Relaxed structures: BaAuNiSn2

Films of BaAuNiSn2 with (100) faces were cut to different thicknesses. Each has the bulk's composition, and bare surfaces. Indices refer to the conventional cell of the ordered crystal (P4/nmm). The in-plane lattice was held at the bulk's, and all atoms relaxed.

BaAuNiSn2 (P4/nmm), relaxed in PBEsol:
{"group": "P4/nmm", "origin": 2, "cell": {"a": 4.687, "c": 10.511}, "sites": [["Au", "2a", 0.25, 0.75, 0], ["Ba", "2c", 0.25, 0.25, 0.7517], ["Ni", "2c", 0.25, 0.25, 0.3887], ["Sn", "2b", 0.25, 0.75, 0.5], ["Sn", "2c", 0.25, 0.25, 0.1464]]}

BaAuNiSn2 (P4/nmm), relaxed in r2SCAN+rVV10:
{"group": "P4/nmm", "origin": 2, "cell": {"a": 4.715, "c": 10.557}, "sites": [["Au", "2a", 0.25, 0.75, 0], ["Ba", "2c", 0.25, 0.25, 0.7524], ["Ni", "2c", 0.25, 0.25, 0.3889], ["Sn", "2b", 0.25, 0.75, 0.5], ["Sn", "2c", 0.25, 0.25, 0.1459]]}

The (100) surface of BaAuNiSn2 (P4/nmm), 4.7 Å film, relaxed in r2SCAN:
10
Lattice="4.7444 0 0 0 10.6062 0 0 0 15.3436" pbc="T T F"
Ba 2.372 3.194 5.811
Sn 0 5.859 6.101
Sn 2.372 8.56 7.054
Ni 2.372 6.084 7.162
Au 0 9.919 7.363
Au 2.372 0.687 7.981
Ni 0 4.522 8.182
Sn 0 2.046 8.289
Sn 2.372 4.747 9.243
Ba 0 7.412 9.532

The (100) surface of BaAuNiSn2 (P4/nmm), 4.7 Å film, relaxed in PBEsol:
10
Lattice="4.6873 0 0 0 10.5112 0 0 0 15.3436" pbc="T T F"
Ba 2.344 3.206 5.841
Sn 0 5.864 6.09
Sn 2.344 8.466 7.072
Ni 2.344 5.998 7.183
Au 0 9.822 7.385
Au 2.344 0.689 7.959
Ni 0 4.513 8.161
Sn 0 2.045 8.272
Sn 2.344 4.647 9.254
Ba 0 7.305 9.503

The (100) surface of BaAuNiSn2 (P4/nmm), 4.7 Å film, relaxed in r2SCAN+rVV10:
10
Lattice="4.7151 0 0 0 10.5583 0 0 0 15.3436" pbc="T T F"
Ba 2.358 3.155 5.824
Sn 0 5.834 6.097
Sn 2.358 8.518 7.035
Ni 2.358 6.046 7.161
Au 0 9.882 7.337
Au 2.358 0.676 8.006
Ni 0 4.512 8.183
Sn 0 2.041 8.308
Sn 2.358 4.725 9.247
Ba 0 7.403 9.519

The (100) surface of BaAuNiSn2 (P4/nmm), 7.0 Å film, relaxed in r2SCAN:
15
Lattice="4.7444 0 0 0 10.6062 0 0 0 17.6872" pbc="T T F"
Ba 2.372 2.528 6.276
Sn 2.372 9.099 6.354
Sn 0 5.425 6.5
Au 0 10.536 6.615
Ni 2.372 6.521 6.731
Sn 0 1.624 8.844
Ni 0 4.126 8.844
Sn 2.372 5.139 8.844
Ba 0 8.02 8.844
Au 2.372 10.59 8.844
Ni 2.372 6.521 10.956
Au 0 10.536 11.073
Sn 0 5.425 11.187
Sn 2.372 9.099 11.334
Ba 2.372 2.528 11.411

The (100) surface of BaAuNiSn2 (P4/nmm), 7.0 Å film, relaxed in PBEsol:
15
Lattice="4.6873 0 0 0 10.5112 0 0 0 17.6872" pbc="T T F"
Ba 2.344 2.506 6.326
Sn 2.344 8.998 6.382
Sn 0 5.381 6.506
Ni 2.344 6.458 6.731
Au 0 10.442 6.664
Sn 0 1.632 8.844
Ni 0 4.108 8.844
Sn 2.344 5.089 8.844
Ba 0 7.934 8.844
Au 2.344 10.509 8.844
Ni 2.344 6.458 10.956
Au 0 10.442 11.023
Sn 0 5.381 11.181
Sn 2.344 8.998 11.305
Ba 2.344 2.506 11.361

The (100) surface of BaAuNiSn2 (P4/nmm), 7.0 Å film, relaxed in r2SCAN+rVV10:
15
Lattice="4.7151 0 0 0 10.5583 0 0 0 17.6872" pbc="T T F"
Ba 2.358 2.514 6.28
Sn 2.358 9.052 6.356
Sn 0 5.4 6.501
Au 0 10.491 6.64
Ni 2.358 6.492 6.732
Sn 0 1.627 8.844
Ni 0 4.113 8.844
Sn 2.358 5.115 8.844
Ba 0 7.98 8.844
Au 2.358 10.542 8.844
Ni 2.358 6.492 10.955
Au 0 10.491 11.047
Sn 0 5.4 11.187
Sn 2.358 9.052 11.331
Ba 2.358 2.514 11.407

The (100) surface of BaAuNiSn2 (P4/nmm), 9.4 Å film, relaxed in r2SCAN:
20
Lattice="4.7444 0 0 0 10.6062 0 0 0 20.0308" pbc="T T F"
Sn 2.372 9.062 6.202
Ba 2.372 2.59 6.353
Sn 0 5.456 6.481
Au 0 10.488 6.597
Ni 2.372 6.544 6.707
Au 2.372 10.592 8.681
Ni 0 4.112 8.806
Ba 0 8.055 8.815
Sn 0 1.548 8.856
Sn 2.372 5.268 8.883
Sn 0 5.338 11.148
Ba 2.372 2.551 11.216
Ni 2.372 6.494 11.225
Sn 2.372 9.059 11.175
Au 0 0.014 11.35
Ni 0 4.062 13.324
Au 2.372 0.118 13.434
Sn 2.372 5.151 13.55
Ba 0 8.016 13.678
Sn 0 1.545 13.829

The (100) surface of BaAuNiSn2 (P4/nmm), 9.4 Å film, relaxed in PBEsol:
20
Lattice="4.6873 0 0 0 10.5112 0 0 0 20.0308" pbc="T T F"
Sn 2.344 8.979 6.257
Ba 2.344 2.569 6.426
Sn 0 5.399 6.499
Ni 2.344 6.476 6.717
Au 0 10.408 6.661
Au 2.344 10.486 8.719
Ni 0 4.076 8.81
Ba 0 7.958 8.81
Sn 0 1.546 8.895
Sn 2.344 5.214 8.896
Sn 0 5.297 11.135
Sn 2.344 8.965 11.136
Ba 2.344 2.553 11.22
Ni 2.344 6.435 11.221
Au 0 0.025 11.312
Ni 0 4.035 13.314
Au 2.344 0.103 13.37
Sn 2.344 5.112 13.531
Ba 0 7.943 13.605
Sn 0 1.533 13.774

The (100) surface of BaAuNiSn2 (P4/nmm), 9.4 Å film, relaxed in r2SCAN+rVV10:
20
Lattice="4.7151 0 0 0 10.5583 0 0 0 20.0308" pbc="T T F"
Sn 2.358 9.021 6.219
Ba 2.358 2.567 6.361
Sn 0 5.423 6.486
Au 0 10.449 6.63
Ni 2.358 6.512 6.71
Au 2.358 10.538 8.701
Ni 0 4.094 8.812
Ba 0 8.007 8.817
Sn 0 1.548 8.872
Sn 2.358 5.239 8.884
Sn 0 5.32 11.147
Ba 2.358 2.551 11.214
Ni 2.358 6.464 11.219
Sn 2.358 9.01 11.159
Au 0 0.021 11.33
Ni 0 4.047 13.321
Au 2.358 0.109 13.4
Sn 2.358 5.135 13.545
Ba 0 7.992 13.67
Sn 0 1.538 13.812
